Tetragonal Zr2PtNi3Si4 from first principles

The starting structure is a calculated one from the Alexandria database (agm004514431).

How was it computed?
Structure relaxed by r2SCAN in our DFT code. Relaxed separately: the hybrid HSE06 (our DFT code) and PBEsol (our DFT code).

Computing times, on virtual CPUs of a shared AMD EPYC server
Method | k-points | One run
r2SCAN (our DFT code) | 8×8×3 | 53 s on 1 CPU
r2SCAN (VASP) | 8×8×3 | not given
PBEsol (our DFT code) | 8×8×3 | 34 s on 1 CPU
SCAN (VASP) | 8×8×3 | not given
HSE06 (our DFT code) | 8×8×3 | 81 s on 4 CPUs
HISS+SOC (our DFT code) | 8×8×3 | 2.6 min on 16 CPUs
One run is the wall time to compute the 10-atom cell from scratch, at fixed geometry with those k-points, plus any analysis of its bands, orbitals and charges, which differs between methods.

The properties listed below are for a state with no moment on Ni. HSE06 tends to make a metal's bands too wide and its moments too large, so a GGA is often nearer to measurement. The density of states is a broadened average over interpolated bands, and can be 20% or more from the value at the Fermi level itself.

Where are the atoms?
The crystal is tetragonal (P-4m2). Its primitive cell in POSCAR format:
Zr2PtNi3Si4
1.0
3.885 0 0
0 3.885 0
0 0 9.3472
Si Ni Zr Pt
4 3 2 1
Direct
0.5 0.5 0.5
0 0 0.5
0 0.5 0.8551
0.5 0 0.1449
0 0 0
0 0.5 0.6199
0.5 0 0.3801
0 0.5 0.2629
0.5 0 0.7371
0.5 0.5 0

What does the calculation predict?
Property | Method and value
Formation energy (eV/atom) | r2SCAN gives −0.875, HSE06 gives −0.926, PBEsol gives −0.920
Volume per atom (Å³) | r2SCAN gives 14.11, HSE06 gives 14.01, PBEsol gives 13.96
Bulk modulus (GPa) | r2SCAN gives 190, HSE06 gives 192, PBEsol gives 192
Density of states at E_F (states/eV per atom) | r2SCAN gives 0.43, HSE06 gives 0.29, PBEsol gives 0.48
Shear modulus (GPa) | r2SCAN gives 77, HSE06 gives 78, PBEsol gives 75
Debye temperature from elasticity (K) | r2SCAN gives 433, HSE06 gives 434, PBEsol gives 426

It has no band gap in r2SCAN, and the states at the Fermi level are mainly Zr d and Ni d. It has none in HSE06 or HISS+SOC either. VdW-DF2 in the program VASP disagrees on the formation energy, giving −0.556 eV/atom.

What is known of its stability?
At 0 K, PBEsol finds no imaginary vibration at the zone centre.